Relaxed structures: TiRuO3

One point defect at a time was put into TiRuO3: O vacancy; Ru vacancy; B interstitial. The perfect cell has 40 atoms. Its lattice was held, and the atoms relaxed.

TiRuO3 (R-3), relaxed in r2SCAN:
{"group": "R-3", "cell": {"a": 5.265, "c": 12.979}, "sites": [["O", "18f", 0.0067, 0.3484, 0.4192], ["Ru", "6c", 0, 0, 0.3406], ["Ti", "6c", 0, 0, 0.1547]]}

TiRuO3 (R-3), relaxed in PBEsol:
{"group": "R-3", "cell": {"a": 5.265, "c": 12.728}, "sites": [["O", "18f", 0.0043, 0.6773, 0.7511], ["Ru", "6c", 0, 0, 0.3401], ["Ti", "6c", 0, 0, 0.1539]]}

TiRuO3 (R-3), relaxed in r2SCAN+D3(BJ)-ATM:
{"group": "R-3", "cell": {"a": 5.258, "c": 12.942}, "sites": [["O", "18f", 0.0065, 0.6586, 0.4191], ["Ru", "6c", 0, 0, 0.3406], ["Ti", "6c", 0, 0, 0.1547]]}

A neutral O vacancy in TiRuO3 (R-3), 40-atom cell, relaxed in r2SCAN:
39
Lattice="0 6.0794 4.3264 -5.2649 -3.0397 4.3264 5.2649 -3.0397 4.3264" pbc="T T T"
Ti 0.045 -0.028 2.007
O 0.825 -1.514 3.216
O -1.68 0.026 3.223
O 0.888 1.461 3.209
Ru -2.641 -1.514 4.219
Ru 2.654 -1.506 4.208
Ru -0.003 3.043 4.235
Ru 0.015 -0.005 4.42
O -3.508 -2.971 5.433
O -0.928 -1.526 5.44
O -3.433 0.003 5.401
O -0.875 1.578 5.438
O 1.687 2.987 5.446
O 1.738 -2.882 5.485
O 4.347 -1.597 5.456
O 1.792 -0.103 5.499
O -0.829 4.518 5.454
Ti -0.027 -3.033 6.275
Ti -2.661 1.507 6.323
Ti 2.587 1.528 6.365
Ti 2.79 -1.52 6.607
Ti -0.02 3.01 6.648
Ti -2.627 -1.505 6.65
O 0.818 -4.466 7.529
O 0.914 1.492 7.54
O -4.329 1.566 7.541
O 3.506 2.96 7.536
O -1.722 -2.957 7.553
O -1.818 0.013 7.558
O 3.422 0.051 7.575
O -1.751 2.957 7.551
Ru 0 -0.179 8.536
Ru 0.017 -2.88 8.641
Ru -2.623 1.506 8.747
Ru 2.615 1.533 8.766
O -0.92 -1.484 9.761
O 1.701 -0.054 9.762
O -0.845 1.511 9.841
Ti 0.006 0.041 10.935

A neutral O vacancy in TiRuO3 (R-3), 40-atom cell, relaxed in PBEsol:
39
Lattice="0 6.0796 4.2427 -5.2651 -3.0398 4.2427 5.2651 -3.0398 4.2427" pbc="T T T"
Ti 0.036 -0.016 1.948
O 0.846 -1.51 3.163
O -1.696 0.007 3.166
O 0.882 1.482 3.164
Ru -2.638 -1.515 4.137
Ru 2.653 -1.506 4.128
Ru -0.005 3.044 4.16
Ru 0.011 -0.004 4.322
O -3.494 -2.99 5.309
O 1.739 -2.904 5.346
O 4.356 -1.572 5.331
O -0.916 -1.513 5.314
O -3.446 0.003 5.277
O -0.869 1.558 5.312
O 1.698 3.007 5.321
O -0.853 4.522 5.331
O 1.764 -0.108 5.377
Ti -0.033 -3.033 6.144
Ti -2.655 1.509 6.191
Ti 2.584 1.528 6.234
Ti -2.628 -1.507 6.532
Ti 2.767 -1.519 6.495
Ti -0.014 3.013 6.53
O 0.838 -4.456 7.4
O -1.723 -2.965 7.436
O -1.79 0.006 7.433
O 3.437 0.05 7.447
O 0.898 1.457 7.409
O -4.337 1.551 7.417
O -1.758 2.974 7.425
O 3.502 2.981 7.408
Ru 0.008 -0.185 8.374
Ru 0.018 -2.886 8.493
Ru -2.617 1.504 8.577
Ru 2.613 1.538 8.59
O -0.913 -1.497 9.566
O 1.718 -0.034 9.558
O -0.867 1.513 9.651
Ti 0.013 0.041 10.738

A neutral O vacancy in TiRuO3 (R-3), 40-atom cell, relaxed in r2SCAN+D3(BJ)-ATM:
39
Lattice="0 6.0715 4.314 -5.258 -3.0357 4.314 5.258 -3.0357 4.314" pbc="T T T"
Ti 0.041 -0.024 1.999
O 0.825 -1.512 3.206
O -1.682 0.025 3.213
O 0.887 1.461 3.201
Ru -2.637 -1.513 4.206
Ru 2.65 -1.504 4.197
Ru -0.003 3.04 4.223
Ru 0.014 -0.004 4.407
O -3.504 -2.97 5.418
O 4.342 -1.588 5.441
O -0.925 -1.523 5.424
O -3.43 0.003 5.385
O -0.874 1.575 5.421
O 1.687 2.984 5.429
O -0.829 4.515 5.438
O 1.733 -2.88 5.467
O 1.786 -0.101 5.482
Ti -0.028 -3.03 6.257
Ti -2.654 1.504 6.305
Ti 2.585 1.526 6.346
Ti -2.625 -1.504 6.632
Ti 2.777 -1.518 6.594
Ti -0.018 3.008 6.63
O 0.818 -4.464 7.507
O -1.72 -2.955 7.532
O -1.812 0.011 7.536
O 0.912 1.488 7.518
O -4.324 1.565 7.52
O -1.748 2.955 7.53
O 3.503 2.959 7.515
O 3.418 0.051 7.555
Ru 0.005 -0.183 8.506
Ru 0.018 -2.878 8.618
Ru -2.618 1.504 8.722
Ru 2.611 1.533 8.742
O -0.918 -1.483 9.733
O 1.702 -0.053 9.733
O -0.843 1.506 9.809
Ti 0.007 0.039 10.904

A neutral Ru vacancy in TiRuO3 (R-3), 40-atom cell, spin-polarized, relaxed in r2SCAN:
{"group": "R3", "cell": {"a": 10.53, "c": 12.979}, "sites": [["O", "9b", 0.0021, 0.6766, 0.4194], ["O", "9b", 0.0032, 0.8275, 0.5819], ["O", "9b", 0.0041, 0.8438, 0.2418], ["O", "9b", 0.0091, 0.3362, 0.5855], ["O", "9b", 0.012, 0.1727, 0.0845], ["O", "9b", 0.1482, 0.4734, 0.0871], ["O", "9b", 0.1625, 0.0003, 0.7504], ["O", "9b", 0.1698, 0.1598, 0.912], ["Ru", "3a", 0, 0, 0.6596], ["Ru", "9b", 0.1622, 0.8268, 0.9919], ["Ru", "9b", 0.1659, 0.8291, 0.6757], ["Ti", "3a", 0, 0, 0.1683], ["Ti", "3a", 0, 0, 0.8457], ["Ti", "9b", 0.003, 0.5031, 0.8482], ["Ti", "9b", 0.0061, 0.496, 0.1505]]}

A neutral Ru vacancy in TiRuO3 (R-3), 40-atom cell, spin-polarized, relaxed in PBEsol:
{"group": "R3", "cell": {"a": 10.53, "c": 12.728}, "sites": [["O", "9b", 0.0035, 0.3275, 0.0807], ["O", "9b", 0.008, 0.6694, 0.2479], ["O", "9b", 0.0084, 0.1932, 0.5804], ["O", "9b", 0.0086, 0.8391, 0.0867], ["O", "9b", 0.1589, 0.1567, 0.7577], ["O", "9b", 0.1624, 0.6693, 0.0834], ["O", "9b", 0.1628, 0.0006, 0.2508], ["O", "9b", 0.1705, 0.4929, 0.5842], ["Ru", "3a", 0, 0, 0.3402], ["Ru", "9b", 0.0026, 0.5031, 0.6578], ["Ru", "9b", 0.0027, 0.5075, 0.3414], ["Ti", "3a", 0, 0, 0.1527], ["Ti", "3a", 0, 0, 0.8322], ["Ti", "9b", 0.1625, 0.3393, 0.1831], ["Ti", "9b", 0.166, 0.83, 0.4843]]}

A neutral Ru vacancy in TiRuO3 (R-3), 40-atom cell, spin-polarized, relaxed in r2SCAN+D3(BJ)-ATM:
{"group": "R3", "cell": {"a": 10.516, "c": 12.942}, "sites": [["O", "9b", 0.0021, 0.6764, 0.4193], ["O", "9b", 0.0032, 0.8275, 0.582], ["O", "9b", 0.0041, 0.8437, 0.2421], ["O", "9b", 0.0087, 0.336, 0.5854], ["O", "9b", 0.0119, 0.1725, 0.0846], ["O", "9b", 0.1489, 0.4742, 0.0869], ["O", "9b", 0.1627, 0.0004, 0.7503], ["O", "9b", 0.1697, 0.1599, 0.912], ["Ru", "3a", 0, 0, 0.6595], ["Ru", "9b", 0.1622, 0.8267, 0.9919], ["Ru", "9b", 0.166, 0.8291, 0.6757], ["Ti", "3a", 0, 0, 0.1684], ["Ti", "3a", 0, 0, 0.8457], ["Ti", "9b", 0.0029, 0.5028, 0.8484], ["Ti", "9b", 0.0063, 0.4963, 0.1504]]}

A neutral B interstitial in TiRuO3 (R-3), 40-atom cell, spin-polarized, relaxed in r2SCAN:
41
Lattice="0 6.0794 4.3264 -5.2649 -3.0397 4.3264 5.2649 -3.0397 4.3264" pbc="T T T"
Ti 0.012 -0.025 2.048
O -1.689 0.016 3.238
O 0.911 1.423 3.232
O 0.894 -1.504 3.273
Ru -2.664 -1.538 4.21
Ru 0.018 3.038 4.221
Ru 2.699 -1.603 4.264
Ru 0.013 -0.022 4.435
O -0.998 1.603 5.299
O -3.476 -3.046 5.41
O -0.97 -1.594 5.381
O 1.885 -0.137 5.381
O 1.748 3.059 5.365
O 4.36 -1.553 5.525
O -3.438 -0.055 5.46
O -0.639 4.548 5.465
O 1.813 -2.953 5.605
Ti -0.083 -3.053 6.29
Ti -2.58 1.474 6.281
Ti 2.638 1.571 6.328
Ti -2.686 -1.623 6.603
Ti 2.668 -1.508 6.638
Ti -0.042 3.102 6.716
O 0.864 1.465 6.814
O 3.431 0.072 7.536
O -1.807 3.015 7.507
O 0.745 -4.542 7.635
O -1.708 -2.991 7.593
O 0.548 -1.412 7.61
O -1.702 -0.181 7.585
O -4.263 1.506 7.557
O 3.555 2.756 7.62
B -0.478 -0.566 8.274
Ru 0.286 1.377 8.628
Ru -0.022 -3.014 8.797
Ru -2.563 1.461 8.756
Ru 2.649 1.389 8.89
O -0.804 -1.229 9.583
O 1.758 -0.13 9.941
O -1.013 1.397 10.117
Ti 0.126 0.008 11.034

A neutral B interstitial in TiRuO3 (R-3), 40-atom cell, spin-polarized, relaxed in PBEsol:
41
Lattice="0 6.0796 4.2427 -5.2651 -3.0398 4.2427 5.2651 -3.0398 4.2427" pbc="T T T"
Ti 0.005 0.021 1.988
O 0.907 -1.498 3.237
O -1.715 0.006 3.178
O 0.881 1.47 3.191
Ru -2.665 -1.534 4.133
Ru -0.003 3.061 4.133
Ru 2.689 -1.602 4.191
Ru 0.002 -0.013 4.339
O -0.961 1.597 5.183
O 1.723 3.07 5.235
O -3.466 -3.066 5.287
O -0.958 -1.575 5.265
O 1.841 -0.113 5.262
O -3.469 -0.046 5.324
O -0.616 4.568 5.35
O 1.824 -3.041 5.409
O 4.353 -1.533 5.394
Ti -2.563 1.455 6.149
Ti -0.085 -3.072 6.163
Ti 2.674 1.545 6.223
Ti -2.695 -1.626 6.482
Ti 2.567 -1.532 6.517
Ti -0.044 3.127 6.624
O 0.902 1.521 6.718
O 0.564 -1.417 7.447
O -1.717 -0.192 7.433
O 3.459 -0.001 7.354
O -4.255 1.494 7.413
O -1.803 3.027 7.4
O 0.754 -4.521 7.533
O -1.729 -3.004 7.465
O 3.54 2.794 7.506
B -0.476 -0.551 8.11
Ru 0.287 1.359 8.492
Ru -0.035 -3.009 8.631
Ru -2.56 1.452 8.585
Ru 2.726 1.338 8.71
O -0.795 -1.24 9.407
O 1.796 -0.123 9.75
O -1.037 1.372 9.935
Ti 0.152 0.032 10.814

A neutral B interstitial in TiRuO3 (R-3), 40-atom cell, spin-polarized, relaxed in r2SCAN+D3(BJ)-ATM:
41
Lattice="0 6.0715 4.314 -5.258 -3.0357 4.314 5.258 -3.0357 4.314" pbc="T T T"
Ti 0.012 -0.023 2.04
O -1.689 0.016 3.229
O 0.911 1.423 3.224
O 0.895 -1.503 3.263
Ru -2.66 -1.536 4.196
Ru 0.02 3.034 4.207
Ru 2.697 -1.602 4.252
Ru 0.013 -0.022 4.421
O -0.999 1.601 5.279
O -3.473 -3.044 5.394
O -0.967 -1.591 5.365
O -3.435 -0.054 5.443
O 1.883 -0.135 5.364
O 1.746 3.055 5.355
O -0.642 4.542 5.449
O 4.355 -1.549 5.511
O 1.811 -2.951 5.588
Ti -0.082 -3.048 6.271
Ti -2.576 1.471 6.262
Ti 2.633 1.566 6.31
Ti -2.682 -1.621 6.584
Ti 2.659 -1.505 6.626
Ti -0.039 3.097 6.698
O 0.856 1.453 6.79
O 3.429 0.073 7.514
O -4.256 1.503 7.535
O -1.804 3.011 7.484
O 0.745 -4.536 7.614
O -1.707 -2.986 7.572
O 0.553 -1.407 7.587
O -1.699 -0.18 7.561
O 3.553 2.754 7.601
B -0.476 -0.564 8.251
Ru 0.286 1.373 8.606
Ru -2.558 1.459 8.732
Ru -0.022 -3.009 8.774
Ru 2.646 1.391 8.864
O -0.804 -1.228 9.556
O 1.755 -0.13 9.909
O -1.014 1.396 10.093
Ti 0.126 0.007 11.004
